Relaxed structures: C30H12O4

Hydrostatic pressure was applied to C30H12O4. The atoms and the lattice relaxed at each pressure.

C30H12O4 (P-1), relaxed in HSE06+D3 (VASP):
{"group": "P-1", "cell": {"a": 9.085, "b": 9.343, "c": 11.967, "alpha": 78.34, "beta": 73.16, "gamma": 68.17}, "sites": [["C", "2i", 0.0141, 0.9037, 0.4198], ["C", "2i", 0.0277, 0.8082, 0.3404], ["C", "2i", 0.074, 0.1194, 0.4615], ["C", "2i", 0.0879, 0.0199, 0.3804], ["C", "2i", 0.1056, 0.6775, 0.913], ["C", "2i", 0.1152, 0.8211, 0.2244], ["C", "2i", 0.1265, 0.5834, 0.8289], ["C", "2i", 0.1317, 0.3284, 0.5154], ["C", "2i", 0.1439, 0.2354, 0.4267], ["C", "2i", 0.166, 0.7983, 0.8827], ["C", "2i", 0.1742, 0.0368, 0.2633], ["C", "2i", 0.187, 0.9336, 0.1871], ["C", "2i", 0.2074, 0.6122, 0.7151], ["C", "2i", 0.2289, 0.2594, 0.306], ["C", "2i", 0.2444, 0.1593, 0.225], ["C", "2i", 0.2525, 0.8291, 0.7672], ["C", "2i", 0.2733, 0.7331, 0.6817], ["C", "2i", 0.2953, 0.0613, 0.8142], ["C", "2i", 0.2966, 0.3792, 0.2638], ["C", "2i", 0.3201, 0.9534, 0.7324], ["C", "2i", 0.326, 0.1833, 0.1073], ["C", "2i", 0.3604, 0.7605, 0.5621], ["C", "2i", 0.3757, 0.3994, 0.1482], ["C", "2i", 0.3781, 0.6736, 0.4726], ["C", "2i", 0.3906, 0.3009, 0.069], ["C", "2i", 0.409, 0.9745, 0.6183], ["C", "2i", 0.4299, 0.8786, 0.5325], ["C", "2i", 0.4639, 0.1859, 0.6665], ["C", "2i", 0.4641, 0.6994, 0.3602], ["C", "2i", 0.4809, 0.0943, 0.5833], ["H", "2i", 0.0373, 0.6593, 0.002], ["H", "2i", 0.0773, 0.4893, 0.8518], ["H", "2i", 0.1227, 0.7438, 0.1652], ["H", "2i", 0.1442, 0.8735, 0.9473], ["H", "2i", 0.2182, 0.5405, 0.6507], ["H", "2i", 0.2508, 0.9442, 0.0961], ["H", "2i", 0.2853, 0.4556, 0.3244], ["H", "2i", 0.3229, 0.5845, 0.4913], ["H", "2i", 0.3341, 0.1117, 0.0439], ["H", "2i", 0.4269, 0.4921, 0.1188], ["H", "2i", 0.4506, 0.3172, 0.9773], ["H", "2i", 0.4786, 0.6316, 0.2921], ["O", "2i", 0.046, 0.3003, 0.6271], ["O", "2i", 0.1918, 0.4289, 0.5023], ["O", "2i", 0.209, 0.0703, 0.913], ["O", "2i", 0.3759, 0.167, 0.7772]]}

C30H12O4 (P-1), relaxed in rVV10 (our DFT code):
{"group": "P-1", "cell": {"a": 8.938, "b": 9.374, "c": 11.862, "alpha": 78.06, "beta": 73.8, "gamma": 67.08}, "sites": [["C", "2i", 0.015, 0.9031, 0.4187], ["C", "2i", 0.0299, 0.8072, 0.3374], ["C", "2i", 0.0743, 0.1196, 0.4617], ["C", "2i", 0.0893, 0.0199, 0.3794], ["C", "2i", 0.1053, 0.6739, 0.9177], ["C", "2i", 0.12, 0.8193, 0.2205], ["C", "2i", 0.1263, 0.5799, 0.8322], ["C", "2i", 0.1327, 0.33, 0.5157], ["C", "2i", 0.1448, 0.2367, 0.4266], ["C", "2i", 0.1646, 0.7962, 0.8872], ["C", "2i", 0.1779, 0.0363, 0.2608], ["C", "2i", 0.1926, 0.932, 0.1835], ["C", "2i", 0.2069, 0.6097, 0.7168], ["C", "2i", 0.2306, 0.2608, 0.3046], ["C", "2i", 0.2479, 0.1592, 0.2224], ["C", "2i", 0.2506, 0.8282, 0.7702], ["C", "2i", 0.2724, 0.7315, 0.6831], ["C", "2i", 0.2872, 0.0635, 0.8174], ["C", "2i", 0.2975, 0.3819, 0.2617], ["C", "2i", 0.317, 0.9537, 0.7351], ["C", "2i", 0.331, 0.1829, 0.1034], ["C", "2i", 0.36, 0.7594, 0.5624], ["C", "2i", 0.3775, 0.402, 0.1446], ["C", "2i", 0.3778, 0.6723, 0.4716], ["C", "2i", 0.3946, 0.302, 0.0646], ["C", "2i", 0.4082, 0.9745, 0.6194], ["C", "2i", 0.4302, 0.878, 0.5326], ["C", "2i", 0.4618, 0.1877, 0.6689], ["C", "2i", 0.4652, 0.6979, 0.3578], ["C", "2i", 0.4795, 0.0949, 0.5846], ["H", "2i", 0.0376, 0.6548, 0.0079], ["H", "2i", 0.078, 0.4848, 0.8553], ["H", "2i", 0.1287, 0.7415, 0.1604], ["H", "2i", 0.142, 0.8712, 0.953], ["H", "2i", 0.2177, 0.5381, 0.6515], ["H", "2i", 0.2584, 0.9419, 0.0919], ["H", "2i", 0.2847, 0.4595, 0.3228], ["H", "2i", 0.3219, 0.5836, 0.4902], ["H", "2i", 0.3401, 0.1107, 0.0393], ["H", "2i", 0.4275, 0.4959, 0.1147], ["H", "2i", 0.4553, 0.3184, 0.9719], ["H", "2i", 0.48, 0.6299, 0.2888], ["O", "2i", 0.0448, 0.3021, 0.6311], ["O", "2i", 0.1926, 0.4312, 0.5033], ["O", "2i", 0.1952, 0.0765, 0.9157], ["O", "2i", 0.3714, 0.1705, 0.7813]]}

C30H12O4 (P-1), relaxed in r2SCAN+D3(BJ) (our DFT code):
{"group": "P-1", "cell": {"a": 8.914, "b": 9.346, "c": 11.863, "alpha": 78.09, "beta": 74.02, "gamma": 67.13}, "sites": [["C", "2i", 0.0138, 0.9036, 0.4195], ["C", "2i", 0.0275, 0.8079, 0.3393], ["C", "2i", 0.0741, 0.119, 0.4617], ["C", "2i", 0.0881, 0.0197, 0.3802], ["C", "2i", 0.1063, 0.6771, 0.9145], ["C", "2i", 0.1154, 0.8206, 0.2229], ["C", "2i", 0.1266, 0.5834, 0.8297], ["C", "2i", 0.1323, 0.3289, 0.5153], ["C", "2i", 0.1444, 0.2355, 0.4267], ["C", "2i", 0.1665, 0.7981, 0.8844], ["C", "2i", 0.175, 0.0362, 0.2623], ["C", "2i", 0.1876, 0.933, 0.1857], ["C", "2i", 0.2073, 0.6123, 0.7153], ["C", "2i", 0.2294, 0.2593, 0.3056], ["C", "2i", 0.2456, 0.1582, 0.2242], ["C", "2i", 0.2523, 0.8294, 0.7683], ["C", "2i", 0.2734, 0.733, 0.682], ["C", "2i", 0.2916, 0.0631, 0.8151], ["C", "2i", 0.2966, 0.3795, 0.2631], ["C", "2i", 0.3192, 0.9539, 0.7334], ["C", "2i", 0.328, 0.1814, 0.1062], ["C", "2i", 0.3605, 0.7603, 0.5621], ["C", "2i", 0.3759, 0.3991, 0.1468], ["C", "2i", 0.378, 0.6734, 0.472], ["C", "2i", 0.392, 0.2995, 0.0676], ["C", "2i", 0.4091, 0.9746, 0.6185], ["C", "2i", 0.4305, 0.8784, 0.5325], ["C", "2i", 0.4629, 0.1868, 0.6675], ["C", "2i", 0.4647, 0.6989, 0.3592], ["C", "2i", 0.4802, 0.0945, 0.5839], ["H", "2i", 0.0385, 0.6585, 0.0037], ["H", "2i", 0.0773, 0.4896, 0.8524], ["H", "2i", 0.1226, 0.7436, 0.1634], ["H", "2i", 0.145, 0.8727, 0.9495], ["H", "2i", 0.218, 0.5408, 0.6506], ["H", "2i", 0.2515, 0.9435, 0.0945], ["H", "2i", 0.2848, 0.4565, 0.3236], ["H", "2i", 0.3225, 0.5848, 0.4906], ["H", "2i", 0.3367, 0.1092, 0.0427], ["H", "2i", 0.4266, 0.492, 0.1171], ["H", "2i", 0.4524, 0.3154, 0.9757], ["H", "2i", 0.4791, 0.6312, 0.2907], ["O", "2i", 0.0465, 0.3005, 0.6288], ["O", "2i", 0.1914, 0.4297, 0.5027], ["O", "2i", 0.2022, 0.0749, 0.9129], ["O", "2i", 0.3742, 0.169, 0.7786]]}

C30H12O4 (P-1), relaxed in r2SCAN+rVV10 (our DFT code):
{"group": "P-1", "cell": {"a": 8.873, "b": 9.33, "c": 11.835, "alpha": 78.01, "beta": 74.17, "gamma": 66.77}, "sites": [["C", "2i", 0.0138, 0.9036, 0.4193], ["C", "2i", 0.0273, 0.8079, 0.3389], ["C", "2i", 0.0742, 0.1191, 0.4616], ["C", "2i", 0.0881, 0.0197, 0.38], ["C", "2i", 0.1065, 0.6763, 0.915], ["C", "2i", 0.1154, 0.8204, 0.2224], ["C", "2i", 0.1266, 0.5826, 0.8299], ["C", "2i", 0.1326, 0.329, 0.5155], ["C", "2i", 0.1444, 0.2358, 0.4267], ["C", "2i", 0.1665, 0.7976, 0.8849], ["C", "2i", 0.1752, 0.0361, 0.262], ["C", "2i", 0.1879, 0.9327, 0.1851], ["C", "2i", 0.2072, 0.6118, 0.7154], ["C", "2i", 0.2294, 0.2596, 0.3054], ["C", "2i", 0.2458, 0.1582, 0.2239], ["C", "2i", 0.2523, 0.8291, 0.7686], ["C", "2i", 0.2734, 0.7327, 0.6821], ["C", "2i", 0.2906, 0.0636, 0.8153], ["C", "2i", 0.2963, 0.3803, 0.2627], ["C", "2i", 0.319, 0.9538, 0.7337], ["C", "2i", 0.3284, 0.1813, 0.1056], ["C", "2i", 0.3606, 0.76, 0.562], ["C", "2i", 0.3755, 0.3999, 0.1462], ["C", "2i", 0.3778, 0.6732, 0.4717], ["C", "2i", 0.392, 0.2999, 0.0669], ["C", "2i", 0.4092, 0.9745, 0.6187], ["C", "2i", 0.4306, 0.8782, 0.5325], ["C", "2i", 0.4628, 0.187, 0.6679], ["C", "2i", 0.4645, 0.6988, 0.3586], ["C", "2i", 0.4801, 0.0946, 0.584], ["H", "2i", 0.0386, 0.6576, 0.0045], ["H", "2i", 0.0772, 0.4886, 0.8526], ["H", "2i", 0.1224, 0.7432, 0.1627], ["H", "2i", 0.1448, 0.8724, 0.9504], ["H", "2i", 0.2178, 0.5403, 0.6503], ["H", "2i", 0.252, 0.9431, 0.0938], ["H", "2i", 0.2842, 0.4577, 0.3234], ["H", "2i", 0.322, 0.5846, 0.4902], ["H", "2i", 0.3373, 0.1089, 0.042], ["H", "2i", 0.4259, 0.4933, 0.1163], ["H", "2i", 0.4524, 0.3158, 0.9747], ["H", "2i", 0.4788, 0.6312, 0.2898], ["O", "2i", 0.0471, 0.3004, 0.6292], ["O", "2i", 0.1916, 0.43, 0.5028], ["O", "2i", 0.2, 0.0762, 0.9129], ["O", "2i", 0.3738, 0.1692, 0.7792]]}

C30H12O4 (P-1), at 2 GPa, relaxed in HSE06+D3 (VASP):
{"group": "P-1", "cell": {"a": 8.707, "b": 9.183, "c": 11.533, "alpha": 77.81, "beta": 74.16, "gamma": 66.16}, "sites": [["C", "2i", 0.0153, 0.9017, 0.4175], ["C", "2i", 0.0302, 0.8042, 0.3358], ["C", "2i", 0.0741, 0.121, 0.4604], ["C", "2i", 0.0896, 0.0195, 0.3771], ["C", "2i", 0.1147, 0.6623, 0.9241], ["C", "2i", 0.1232, 0.8139, 0.2175], ["C", "2i", 0.1327, 0.3321, 0.5158], ["C", "2i", 0.1343, 0.5688, 0.8365], ["C", "2i", 0.144, 0.239, 0.4244], ["C", "2i", 0.1702, 0.7882, 0.893], ["C", "2i", 0.1794, 0.0348, 0.257], ["C", "2i", 0.1971, 0.9269, 0.1796], ["C", "2i", 0.2103, 0.6026, 0.7186], ["C", "2i", 0.2297, 0.2636, 0.3001], ["C", "2i", 0.2487, 0.1598, 0.2175], ["C", "2i", 0.2532, 0.8229, 0.7736], ["C", "2i", 0.2749, 0.7263, 0.6849], ["C", "2i", 0.2833, 0.0653, 0.8205], ["C", "2i", 0.2955, 0.3867, 0.256], ["C", "2i", 0.3173, 0.9512, 0.738], ["C", "2i", 0.3329, 0.1826, 0.0965], ["C", "2i", 0.3616, 0.756, 0.5619], ["C", "2i", 0.3754, 0.4067, 0.1368], ["C", "2i", 0.3784, 0.6699, 0.4687], ["C", "2i", 0.3945, 0.304, 0.0561], ["C", "2i", 0.4085, 0.9729, 0.6211], ["C", "2i", 0.4314, 0.8756, 0.5324], ["C", "2i", 0.4606, 0.188, 0.673], ["C", "2i", 0.4655, 0.697, 0.3531], ["C", "2i", 0.4787, 0.0957, 0.5865], ["H", "2i", 0.0509, 0.6397, 0.0165], ["H", "2i", 0.0885, 0.471, 0.8597], ["H", "2i", 0.1335, 0.7336, 0.1571], ["H", "2i", 0.1465, 0.8645, 0.9599], ["H", "2i", 0.2189, 0.5324, 0.6513], ["H", "2i", 0.2663, 0.9345, 0.087], ["H", "2i", 0.2825, 0.4655, 0.318], ["H", "2i", 0.3215, 0.5808, 0.4871], ["H", "2i", 0.3435, 0.1076, 0.0321], ["H", "2i", 0.4242, 0.5026, 0.1059], ["H", "2i", 0.4549, 0.3201, 0.9615], ["H", "2i", 0.4792, 0.6297, 0.2823], ["O", "2i", 0.0468, 0.304, 0.6312], ["O", "2i", 0.1841, 0.0811, 0.918], ["O", "2i", 0.1945, 0.4333, 0.502], ["O", "2i", 0.3688, 0.1695, 0.7862]]}

C30H12O4 (P-1), at 2 GPa, relaxed in r2SCAN+D3(BJ) (our DFT code):
{"group": "P-1", "cell": {"a": 8.638, "b": 9.162, "c": 11.442, "alpha": 77.44, "beta": 74.85, "gamma": 65.27}, "sites": [["C", "2i", 0.0149, 0.9015, 0.4172], ["C", "2i", 0.03, 0.8036, 0.3348], ["C", "2i", 0.074, 0.1209, 0.4604], ["C", "2i", 0.0893, 0.0194, 0.3767], ["C", "2i", 0.1153, 0.6623, 0.9261], ["C", "2i", 0.1235, 0.8128, 0.2162], ["C", "2i", 0.1334, 0.3326, 0.5157], ["C", "2i", 0.1338, 0.5692, 0.838], ["C", "2i", 0.1441, 0.2395, 0.4242], ["C", "2i", 0.1705, 0.7887, 0.8949], ["C", "2i", 0.1798, 0.0343, 0.256], ["C", "2i", 0.1977, 0.9258, 0.1783], ["C", "2i", 0.2093, 0.6031, 0.7193], ["C", "2i", 0.2297, 0.2639, 0.2995], ["C", "2i", 0.2497, 0.1588, 0.2165], ["C", "2i", 0.2529, 0.8236, 0.7749], ["C", "2i", 0.2746, 0.7266, 0.6855], ["C", "2i", 0.2803, 0.0676, 0.8212], ["C", "2i", 0.2952, 0.3875, 0.255], ["C", "2i", 0.3168, 0.9521, 0.7391], ["C", "2i", 0.3355, 0.1804, 0.0953], ["C", "2i", 0.3616, 0.7557, 0.5622], ["C", "2i", 0.3762, 0.4065, 0.1354], ["C", "2i", 0.3781, 0.6696, 0.4685], ["C", "2i", 0.3971, 0.3022, 0.0547], ["C", "2i", 0.4087, 0.9732, 0.6214], ["C", "2i", 0.4319, 0.8754, 0.5326], ["C", "2i", 0.4597, 0.1894, 0.6738], ["C", "2i", 0.4658, 0.696, 0.3524], ["C", "2i", 0.4782, 0.0961, 0.5869], ["H", "2i", 0.0523, 0.6393, 0.0189], ["H", "2i", 0.0882, 0.4713, 0.8613], ["H", "2i", 0.134, 0.7323, 0.1557], ["H", "2i", 0.1472, 0.8649, 0.9622], ["H", "2i", 0.2176, 0.5331, 0.6517], ["H", "2i", 0.2677, 0.9328, 0.0857], ["H", "2i", 0.2811, 0.4674, 0.3168], ["H", "2i", 0.3206, 0.5811, 0.4868], ["H", "2i", 0.3476, 0.1044, 0.031], ["H", "2i", 0.4246, 0.5026, 0.1042], ["H", "2i", 0.4585, 0.3175, 0.96], ["H", "2i", 0.4793, 0.6287, 0.2813], ["O", "2i", 0.0475, 0.3043, 0.6328], ["O", "2i", 0.1783, 0.0866, 0.9175], ["O", "2i", 0.1945, 0.4339, 0.5023], ["O", "2i", 0.3672, 0.1722, 0.7873]]}

C30H12O4 (P-1), at 2 GPa, relaxed in r2SCAN+rVV10 (our DFT code):
{"group": "P-1", "cell": {"a": 8.622, "b": 9.15, "c": 11.426, "alpha": 77.38, "beta": 75.04, "gamma": 65.07}, "sites": [["C", "2i", 0.0147, 0.9016, 0.4172], ["C", "2i", 0.0295, 0.8037, 0.3346], ["C", "2i", 0.074, 0.121, 0.4605], ["C", "2i", 0.089, 0.0196, 0.3767], ["C", "2i", 0.1149, 0.6628, 0.9262], ["C", "2i", 0.123, 0.8129, 0.216], ["C", "2i", 0.1334, 0.3327, 0.516], ["C", "2i", 0.1336, 0.5693, 0.8381], ["C", "2i", 0.144, 0.2397, 0.4244], ["C", "2i", 0.1702, 0.7893, 0.895], ["C", "2i", 0.1794, 0.0345, 0.256], ["C", "2i", 0.1972, 0.9261, 0.1782], ["C", "2i", 0.2092, 0.6031, 0.7194], ["C", "2i", 0.2297, 0.2641, 0.2998], ["C", "2i", 0.2496, 0.1589, 0.2167], ["C", "2i", 0.2528, 0.824, 0.7749], ["C", "2i", 0.2746, 0.7266, 0.6856], ["C", "2i", 0.2804, 0.0683, 0.8211], ["C", "2i", 0.2955, 0.3876, 0.2554], ["C", "2i", 0.3169, 0.9524, 0.7391], ["C", "2i", 0.336, 0.18, 0.0956], ["C", "2i", 0.3616, 0.7556, 0.5623], ["C", "2i", 0.3769, 0.4062, 0.1358], ["C", "2i", 0.3778, 0.6694, 0.4686], ["C", "2i", 0.398, 0.3017, 0.0551], ["C", "2i", 0.4089, 0.9733, 0.6214], ["C", "2i", 0.432, 0.8753, 0.5327], ["C", "2i", 0.46, 0.1897, 0.6737], ["C", "2i", 0.4654, 0.6957, 0.3525], ["C", "2i", 0.4784, 0.0963, 0.5869], ["H", "2i", 0.0516, 0.64, 0.019], ["H", "2i", 0.0879, 0.4712, 0.8614], ["H", "2i", 0.1332, 0.7323, 0.1553], ["H", "2i", 0.1466, 0.8659, 0.9623], ["H", "2i", 0.2174, 0.5329, 0.6517], ["H", "2i", 0.2671, 0.933, 0.0855], ["H", "2i", 0.2815, 0.4677, 0.3172], ["H", "2i", 0.32, 0.581, 0.4869], ["H", "2i", 0.3482, 0.1037, 0.0312], ["H", "2i", 0.4258, 0.5022, 0.1046], ["H", "2i", 0.4599, 0.3166, 0.9603], ["H", "2i", 0.4786, 0.6284, 0.2811], ["O", "2i", 0.048, 0.3042, 0.6332], ["O", "2i", 0.1782, 0.0878, 0.9172], ["O", "2i", 0.1943, 0.4343, 0.5026], ["O", "2i", 0.3677, 0.1727, 0.7873]]}

C30H12O4 (P-1), at 4 GPa, relaxed in HSE06+D3 (VASP):
{"group": "P-1", "cell": {"a": 8.538, "b": 9.061, "c": 11.296, "alpha": 77.5, "beta": 74.95, "gamma": 64.99}, "sites": [["C", "2i", 0.0155, 0.9007, 0.4161], ["C", "2i", 0.0307, 0.8022, 0.3329], ["C", "2i", 0.074, 0.1221, 0.4601], ["C", "2i", 0.0897, 0.0196, 0.3755], ["C", "2i", 0.1169, 0.6569, 0.9287], ["C", "2i", 0.1262, 0.8102, 0.2136], ["C", "2i", 0.1331, 0.3341, 0.5171], ["C", "2i", 0.1352, 0.5635, 0.8393], ["C", "2i", 0.144, 0.2412, 0.424], ["C", "2i", 0.1711, 0.7849, 0.8975], ["C", "2i", 0.1811, 0.0343, 0.2541], ["C", "2i", 0.2012, 0.9236, 0.1759], ["C", "2i", 0.2097, 0.5989, 0.7196], ["C", "2i", 0.2302, 0.266, 0.2981], ["C", "2i", 0.2507, 0.1602, 0.2143], ["C", "2i", 0.2533, 0.8206, 0.7765], ["C", "2i", 0.275, 0.7235, 0.686], ["C", "2i", 0.2794, 0.0676, 0.8237], ["C", "2i", 0.2969, 0.3898, 0.2538], ["C", "2i", 0.3168, 0.9505, 0.7407], ["C", "2i", 0.3378, 0.1813, 0.0922], ["C", "2i", 0.362, 0.7535, 0.5616], ["C", "2i", 0.3783, 0.6673, 0.4666], ["C", "2i", 0.3789, 0.4086, 0.1333], ["C", "2i", 0.3999, 0.3036, 0.0515], ["C", "2i", 0.4087, 0.9722, 0.6226], ["C", "2i", 0.4321, 0.874, 0.5323], ["C", "2i", 0.4596, 0.1898, 0.6763], ["C", "2i", 0.4657, 0.6946, 0.3494], ["C", "2i", 0.4782, 0.0967, 0.5882], ["H", "2i", 0.0544, 0.6329, 0.0226], ["H", "2i", 0.0904, 0.464, 0.8624], ["H", "2i", 0.1382, 0.728, 0.1526], ["H", "2i", 0.1467, 0.8624, 0.9654], ["H", "2i", 0.2166, 0.5297, 0.6507], ["H", "2i", 0.2738, 0.9292, 0.0829], ["H", "2i", 0.2837, 0.4695, 0.3168], ["H", "2i", 0.3203, 0.5783, 0.4848], ["H", "2i", 0.3503, 0.1041, 0.0274], ["H", "2i", 0.4287, 0.5048, 0.1024], ["H", "2i", 0.4622, 0.3186, 0.9558], ["H", "2i", 0.4789, 0.6271, 0.2772], ["O", "2i", 0.0481, 0.3059, 0.6343], ["O", "2i", 0.1748, 0.0867, 0.9206], ["O", "2i", 0.1954, 0.4364, 0.5028], ["O", "2i", 0.3663, 0.1717, 0.7907]]}

C30H12O4 (P-1), at 4 GPa, relaxed in r2SCAN+D3(BJ) (our DFT code):
{"group": "P-1", "cell": {"a": 8.489, "b": 9.048, "c": 11.227, "alpha": 77.19, "beta": 75.49, "gamma": 64.27}, "sites": [["C", "2i", 0.0151, 0.9006, 0.4159], ["C", "2i", 0.0305, 0.8016, 0.3322], ["C", "2i", 0.0737, 0.1221, 0.46], ["C", "2i", 0.0892, 0.0197, 0.3751], ["C", "2i", 0.1173, 0.6569, 0.9305], ["C", "2i", 0.1267, 0.8091, 0.2127], ["C", "2i", 0.1339, 0.3345, 0.5166], ["C", "2i", 0.1348, 0.5638, 0.8407], ["C", "2i", 0.1438, 0.2418, 0.4236], ["C", "2i", 0.1714, 0.7853, 0.8991], ["C", "2i", 0.1812, 0.034, 0.2531], ["C", "2i", 0.2018, 0.9226, 0.1749], ["C", "2i", 0.2089, 0.5994, 0.7203], ["C", "2i", 0.2299, 0.2665, 0.2974], ["C", "2i", 0.2512, 0.1595, 0.2134], ["C", "2i", 0.2533, 0.821, 0.7776], ["C", "2i", 0.2751, 0.7234, 0.6866], ["C", "2i", 0.277, 0.0692, 0.8243], ["C", "2i", 0.2962, 0.3908, 0.2526], ["C", "2i", 0.3166, 0.951, 0.7418], ["C", "2i", 0.3396, 0.1796, 0.0911], ["C", "2i", 0.3624, 0.753, 0.562], ["C", "2i", 0.3784, 0.6669, 0.4665], ["C", "2i", 0.3789, 0.4088, 0.1317], ["C", "2i", 0.4014, 0.3025, 0.0501], ["C", "2i", 0.4092, 0.9723, 0.6228], ["C", "2i", 0.4328, 0.8737, 0.5326], ["C", "2i", 0.4587, 0.1911, 0.6769], ["C", "2i", 0.4663, 0.6936, 0.3489], ["C", "2i", 0.4777, 0.097, 0.5885], ["H", "2i", 0.0556, 0.6326, 0.0246], ["H", "2i", 0.09, 0.4644, 0.8639], ["H", "2i", 0.139, 0.7264, 0.1518], ["H", "2i", 0.1472, 0.8627, 0.9672], ["H", "2i", 0.2154, 0.5303, 0.6512], ["H", "2i", 0.2753, 0.9274, 0.082], ["H", "2i", 0.282, 0.4716, 0.3153], ["H", "2i", 0.3198, 0.5785, 0.4847], ["H", "2i", 0.3534, 0.1015, 0.0264], ["H", "2i", 0.4279, 0.5055, 0.1003], ["H", "2i", 0.4641, 0.3169, 0.9542], ["H", "2i", 0.4791, 0.6262, 0.2765], ["O", "2i", 0.0487, 0.3062, 0.6356], ["O", "2i", 0.1703, 0.0911, 0.92], ["O", "2i", 0.1956, 0.4367, 0.5027], ["O", "2i", 0.3653, 0.1739, 0.7917]]}

C30H12O4 (P-1), at 4 GPa, relaxed in r2SCAN+rVV10 (our DFT code):
{"group": "P-1", "cell": {"a": 8.474, "b": 9.045, "c": 11.218, "alpha": 77.16, "beta": 75.64, "gamma": 64.15}, "sites": [["C", "2i", 0.015, 0.9007, 0.4159], ["C", "2i", 0.0304, 0.8018, 0.332], ["C", "2i", 0.0736, 0.1221, 0.4602], ["C", "2i", 0.0891, 0.0199, 0.3751], ["C", "2i", 0.1171, 0.6575, 0.9307], ["C", "2i", 0.1266, 0.8093, 0.2126], ["C", "2i", 0.1338, 0.3345, 0.5171], ["C", "2i", 0.1348, 0.5641, 0.841], ["C", "2i", 0.1437, 0.2419, 0.4239], ["C", "2i", 0.171, 0.7861, 0.8992], ["C", "2i", 0.1809, 0.0343, 0.2532], ["C", "2i", 0.2017, 0.9229, 0.1748], ["C", "2i", 0.2088, 0.5996, 0.7205], ["C", "2i", 0.2299, 0.2666, 0.2978], ["C", "2i", 0.2511, 0.1597, 0.2137], ["C", "2i", 0.2531, 0.8216, 0.7777], ["C", "2i", 0.275, 0.7237, 0.6868], ["C", "2i", 0.2772, 0.0698, 0.8241], ["C", "2i", 0.2965, 0.3908, 0.2531], ["C", "2i", 0.3167, 0.9514, 0.7417], ["C", "2i", 0.3398, 0.1796, 0.0914], ["C", "2i", 0.3623, 0.7531, 0.5622], ["C", "2i", 0.3781, 0.6669, 0.4668], ["C", "2i", 0.3795, 0.4086, 0.1322], ["C", "2i", 0.402, 0.3023, 0.0505], ["C", "2i", 0.4093, 0.9725, 0.6228], ["C", "2i", 0.4328, 0.8737, 0.5327], ["C", "2i", 0.459, 0.1913, 0.6767], ["C", "2i", 0.466, 0.6934, 0.3491], ["C", "2i", 0.4779, 0.0971, 0.5884], ["H", "2i", 0.0554, 0.6333, 0.025], ["H", "2i", 0.0902, 0.4643, 0.8643], ["H", "2i", 0.1389, 0.7264, 0.1516], ["H", "2i", 0.1465, 0.8639, 0.9673], ["H", "2i", 0.2153, 0.5303, 0.6514], ["H", "2i", 0.2754, 0.9276, 0.0819], ["H", "2i", 0.2825, 0.4717, 0.3159], ["H", "2i", 0.3191, 0.5786, 0.485], ["H", "2i", 0.3536, 0.1013, 0.0265], ["H", "2i", 0.4291, 0.5051, 0.101], ["H", "2i", 0.465, 0.3165, 0.9546], ["H", "2i", 0.4786, 0.6259, 0.2766], ["O", "2i", 0.0489, 0.306, 0.6361], ["O", "2i", 0.1702, 0.092, 0.9197], ["O", "2i", 0.1954, 0.4369, 0.5032], ["O", "2i", 0.3656, 0.1744, 0.7916]]}

C30H12O4 (P-1), at 6 GPa, relaxed in HSE06+D3 (VASP):
{"group": "P-1", "cell": {"a": 8.41, "b": 8.977, "c": 11.127, "alpha": 77.24, "beta": 75.62, "gamma": 64.12}, "sites": [["C", "2i", 0.0154, 0.9004, 0.415], ["C", "2i", 0.0308, 0.8014, 0.3307], ["C", "2i", 0.0736, 0.123, 0.4601], ["C", "2i", 0.0892, 0.0204, 0.3743], ["C", "2i", 0.1183, 0.6544, 0.9327], ["C", "2i", 0.1284, 0.8084, 0.2109], ["C", "2i", 0.1333, 0.3354, 0.5185], ["C", "2i", 0.136, 0.5605, 0.8425], ["C", "2i", 0.1434, 0.2431, 0.424], ["C", "2i", 0.1715, 0.784, 0.9009], ["C", "2i", 0.1815, 0.035, 0.2521], ["C", "2i", 0.2038, 0.9223, 0.1734], ["C", "2i", 0.2092, 0.5969, 0.7215], ["C", "2i", 0.2299, 0.2683, 0.2973], ["C", "2i", 0.2512, 0.1615, 0.2126], ["C", "2i", 0.2534, 0.8198, 0.7787], ["C", "2i", 0.275, 0.7219, 0.6876], ["C", "2i", 0.2778, 0.0696, 0.8256], ["C", "2i", 0.2979, 0.3921, 0.253], ["C", "2i", 0.3168, 0.9504, 0.7427], ["C", "2i", 0.3407, 0.1813, 0.0899], ["C", "2i", 0.3622, 0.7519, 0.5621], ["C", "2i", 0.3778, 0.6655, 0.466], ["C", "2i", 0.382, 0.4098, 0.1319], ["C", "2i", 0.404, 0.3037, 0.0493], ["C", "2i", 0.4093, 0.9719, 0.6236], ["C", "2i", 0.4325, 0.873, 0.5326], ["C", "2i", 0.4597, 0.1913, 0.6781], ["C", "2i", 0.4653, 0.6925, 0.3477], ["C", "2i", 0.4783, 0.0974, 0.5891], ["H", "2i", 0.0571, 0.6297, 0.0277], ["H", "2i", 0.0921, 0.4597, 0.866], ["H", "2i", 0.1422, 0.7244, 0.1496], ["H", "2i", 0.1467, 0.8627, 0.9691], ["H", "2i", 0.2148, 0.5279, 0.6516], ["H", "2i", 0.2792, 0.9264, 0.0804], ["H", "2i", 0.2848, 0.4722, 0.3168], ["H", "2i", 0.3188, 0.5766, 0.4844], ["H", "2i", 0.3546, 0.1026, 0.0247], ["H", "2i", 0.4333, 0.5058, 0.1012], ["H", "2i", 0.4681, 0.3175, 0.953], ["H", "2i", 0.4779, 0.6248, 0.2748], ["O", "2i", 0.0488, 0.3068, 0.637], ["O", "2i", 0.1698, 0.0912, 0.922], ["O", "2i", 0.1956, 0.4385, 0.5041], ["O", "2i", 0.366, 0.1734, 0.7934]]}
